Relaxed structures: Cu3Al

In Cu3Al, one Al atom in 8 was replaced by Si, Ga or Ge. All runs used one cell of 32 atoms, in which the atoms and the lattice relaxed.

Cu3Al (Fm-3m), relaxed in r2SCAN+SOC:
{"group": "Fm-3m", "cell": {"a": 5.782}, "sites": [["Al", "4b", 0, 0, 0.5], ["Cu", "4a", 0, 0, 0], ["Cu", "8c", 0.25, 0.25, 0.25]]}

Cu3Al (Fm-3m), relaxed in HSE06:
{"group": "Fm-3m", "cell": {"a": 5.845}, "sites": [["Al", "4b", 0, 0, 0.5], ["Cu", "4a", 0, 0, 0], ["Cu", "8c", 0.25, 0.25, 0.25]]}

Cu3Al (Fm-3m), relaxed in HSE12:
{"group": "Fm-3m", "cell": {"a": 5.845}, "sites": [["Al", "4b", 0, 0, 0.5], ["Cu", "4a", 0, 0, 0], ["Cu", "8c", 0.25, 0.25, 0.25]]}

Si substituting for Al in Cu3Al (Fm-3m), 1 in 8, relaxed in r2SCAN:
{"group": "Fm-3m", "cell": {"a": 11.549}, "sites": [["Al", "4a", 0, 0, 0], ["Al", "24d", 0, 0.25, 0.25], ["Cu", "8c", 0.25, 0.25, 0.25], ["Cu", "24e", 0, 0, 0.2468], ["Cu", "32f", 0.1221, 0.1221, 0.3779], ["Cu", "32f", 0.1254, 0.1254, 0.1254], ["Si", "4b", 0, 0, 0.5]]}

Si substituting for Al in Cu3Al (Fm-3m), 1 in 8, relaxed in PBEsol:
{"group": "Fm-3m", "cell": {"a": 11.521}, "sites": [["Al", "4a", 0, 0, 0], ["Al", "24d", 0, 0.25, 0.25], ["Cu", "8c", 0.25, 0.25, 0.25], ["Cu", "24e", 0, 0, 0.2468], ["Cu", "32f", 0.1221, 0.1221, 0.3779], ["Cu", "32f", 0.1254, 0.1254, 0.1254], ["Si", "4b", 0, 0, 0.5]]}

Si substituting for Al in Cu3Al (Fm-3m), 1 in 8, relaxed in r2SCAN+SOC:
{"group": "Fm-3m", "cell": {"a": 11.549}, "sites": [["Al", "4a", 0, 0, 0], ["Al", "24d", 0, 0.25, 0.25], ["Cu", "8c", 0.25, 0.25, 0.25], ["Cu", "24e", 0, 0, 0.2468], ["Cu", "32f", 0.1221, 0.1221, 0.3779], ["Cu", "32f", 0.1254, 0.1254, 0.1254], ["Si", "4b", 0, 0, 0.5]]}

Si substituting for Al in Cu3Al (Fm-3m), 1 in 8, relaxed in HSE06:
{"group": "Fm-3m", "cell": {"a": 11.675}, "sites": [["Al", "4a", 0, 0, 0], ["Al", "24d", 0, 0.25, 0.25], ["Cu", "8c", 0.25, 0.25, 0.25], ["Cu", "24e", 0, 0, 0.247], ["Cu", "32f", 0.1221, 0.1221, 0.3779], ["Cu", "32f", 0.1254, 0.1254, 0.1254], ["Si", "4b", 0, 0, 0.5]]}

Si substituting for Al in Cu3Al (Fm-3m), 1 in 8, relaxed in HSE12:
{"group": "Fm-3m", "cell": {"a": 11.672}, "sites": [["Al", "4a", 0, 0, 0], ["Al", "24d", 0, 0.25, 0.25], ["Cu", "8c", 0.25, 0.25, 0.25], ["Cu", "24e", 0, 0, 0.2472], ["Cu", "32f", 0.1221, 0.1221, 0.3779], ["Cu", "32f", 0.1254, 0.1254, 0.1254], ["Si", "4b", 0, 0, 0.5]]}

Ga substituting for Al in Cu3Al (Fm-3m), 1 in 8, relaxed in r2SCAN:
{"group": "Fm-3m", "cell": {"a": 11.568}, "sites": [["Al", "4a", 0, 0, 0], ["Al", "24d", 0, 0.25, 0.25], ["Cu", "8c", 0.25, 0.25, 0.25], ["Cu", "24e", 0, 0, 0.248], ["Cu", "32f", 0.1246, 0.1246, 0.3754], ["Cu", "32f", 0.1253, 0.1253, 0.1253], ["Ga", "4b", 0, 0, 0.5]]}

Ga substituting for Al in Cu3Al (Fm-3m), 1 in 8, relaxed in PBEsol:
{"group": "Fm-3m", "cell": {"a": 11.539}, "sites": [["Al", "4a", 0, 0, 0], ["Al", "24d", 0, 0.25, 0.25], ["Cu", "8c", 0.25, 0.25, 0.25], ["Cu", "24e", 0, 0, 0.2481], ["Cu", "32f", 0.1245, 0.1245, 0.3755], ["Cu", "32f", 0.1253, 0.1253, 0.1253], ["Ga", "4b", 0, 0, 0.5]]}

Ga substituting for Al in Cu3Al (Fm-3m), 1 in 8, relaxed in r2SCAN+SOC:
{"group": "Fm-3m", "cell": {"a": 11.568}, "sites": [["Al", "4a", 0, 0, 0], ["Al", "24d", 0, 0.25, 0.25], ["Cu", "8c", 0.25, 0.25, 0.25], ["Cu", "24e", 0, 0, 0.248], ["Cu", "32f", 0.1246, 0.1246, 0.3754], ["Cu", "32f", 0.1253, 0.1253, 0.1253], ["Ga", "4b", 0, 0, 0.5]]}

Ga substituting for Al in Cu3Al (Fm-3m), 1 in 8, relaxed in HSE06:
{"group": "Fm-3m", "cell": {"a": 11.696}, "sites": [["Al", "4a", 0, 0, 0], ["Al", "24d", 0, 0.25, 0.25], ["Cu", "8c", 0.25, 0.25, 0.25], ["Cu", "24e", 0, 0, 0.2483], ["Cu", "32f", 0.1248, 0.1248, 0.3752], ["Cu", "32f", 0.1253, 0.1253, 0.1253], ["Ga", "4b", 0, 0, 0.5]]}

Ga substituting for Al in Cu3Al (Fm-3m), 1 in 8, relaxed in HSE12:
{"group": "Fm-3m", "cell": {"a": 11.694}, "sites": [["Al", "4a", 0, 0, 0], ["Al", "24d", 0, 0.25, 0.25], ["Cu", "8c", 0.25, 0.25, 0.25], ["Cu", "24e", 0, 0, 0.2484], ["Cu", "32f", 0.1247, 0.1247, 0.3753], ["Cu", "32f", 0.1252, 0.1252, 0.1252], ["Ga", "4b", 0, 0, 0.5]]}

Ge substituting for Al in Cu3Al (Fm-3m), 1 in 8, relaxed in r2SCAN:
{"group": "Fm-3m", "cell": {"a": 11.579}, "sites": [["Al", "4a", 0, 0, 0], ["Al", "24d", 0, 0.25, 0.25], ["Cu", "8c", 0.25, 0.25, 0.25], ["Cu", "24e", 0, 0, 0.2464], ["Cu", "32f", 0.1244, 0.1244, 0.3756], ["Cu", "32f", 0.1255, 0.1255, 0.1255], ["Ge", "4b", 0, 0, 0.5]]}

Ge substituting for Al in Cu3Al (Fm-3m), 1 in 8, relaxed in PBEsol:
{"group": "Fm-3m", "cell": {"a": 11.549}, "sites": [["Al", "4a", 0, 0, 0], ["Al", "24d", 0, 0.25, 0.25], ["Cu", "8c", 0.25, 0.25, 0.25], ["Cu", "24e", 0, 0, 0.2466], ["Cu", "32f", 0.1243, 0.1243, 0.3757], ["Cu", "32f", 0.1255, 0.1255, 0.1255], ["Ge", "4b", 0, 0, 0.5]]}

Ge substituting for Al in Cu3Al (Fm-3m), 1 in 8, relaxed in r2SCAN+SOC:
{"group": "Fm-3m", "cell": {"a": 11.579}, "sites": [["Al", "4a", 0, 0, 0], ["Al", "24d", 0, 0.25, 0.25], ["Cu", "8c", 0.25, 0.25, 0.25], ["Cu", "24e", 0, 0, 0.2464], ["Cu", "32f", 0.1243, 0.1243, 0.3757], ["Cu", "32f", 0.1255, 0.1255, 0.1255], ["Ge", "4b", 0, 0, 0.5]]}

Ge substituting for Al in Cu3Al (Fm-3m), 1 in 8, relaxed in HSE06:
{"group": "Fm-3m", "cell": {"a": 11.705}, "sites": [["Al", "4a", 0, 0, 0], ["Al", "24d", 0, 0.25, 0.25], ["Cu", "8c", 0.25, 0.25, 0.25], ["Cu", "24e", 0, 0, 0.2469], ["Cu", "32f", 0.1244, 0.1244, 0.3756], ["Cu", "32f", 0.1255, 0.1255, 0.1255], ["Ge", "4b", 0, 0, 0.5]]}

Ge substituting for Al in Cu3Al (Fm-3m), 1 in 8, relaxed in HSE12:
{"group": "Fm-3m", "cell": {"a": 11.702}, "sites": [["Al", "4a", 0, 0, 0], ["Al", "24d", 0, 0.25, 0.25], ["Cu", "8c", 0.25, 0.25, 0.25], ["Cu", "24e", 0, 0, 0.247], ["Cu", "32f", 0.1243, 0.1243, 0.3757], ["Cu", "32f", 0.1254, 0.1254, 0.1254], ["Ge", "4b", 0, 0, 0.5]]}
